Relaxed structures: GaAs

A uniaxial stress strained GaAs along [0001]. Positive strain is tensile. The atoms and the rest of the lattice relaxed, so that the only stress is the imposed one.

GaAs (P63mc), +1.2% uniaxial strain along [0001], relaxed in PBEsol (VASP):
{"group": "P6_3mc", "cell": {"a": 3.982, "c": 6.654}, "sites": [["As", "2b", "1/3", "2/3", 0.3731], ["Ga", "2b", "1/3", "2/3", 0.0009]]}

GaAs (P63mc), +2.4% uniaxial strain along [0001], relaxed in PBEsol (VASP):
{"group": "P6_3mc", "cell": {"a": 3.975, "c": 6.732}, "sites": [["As", "2b", "1/3", "2/3", 0.3724], ["Ga", "2b", "1/3", "2/3", 0.0016]]}

GaAs (P63mc), +3.6% uniaxial strain along [0001], relaxed in PBEsol (VASP):
{"group": "P6_3mc", "cell": {"a": 3.969, "c": 6.811}, "sites": [["As", "2b", "1/3", "2/3", 0.3718], ["Ga", "2b", "1/3", "2/3", 0.0022]]}

GaAs (P63mc), +3.6% uniaxial strain along [0001], other dimensions held, relaxed in PBEsol (VASP):
{"group": "P6_3mc", "cell": {"a": 3.99, "c": 6.811}, "sites": [["As", "2b", "1/3", "2/3", 0.3721], ["Ga", "2b", "1/3", "2/3", 0.0019]]}
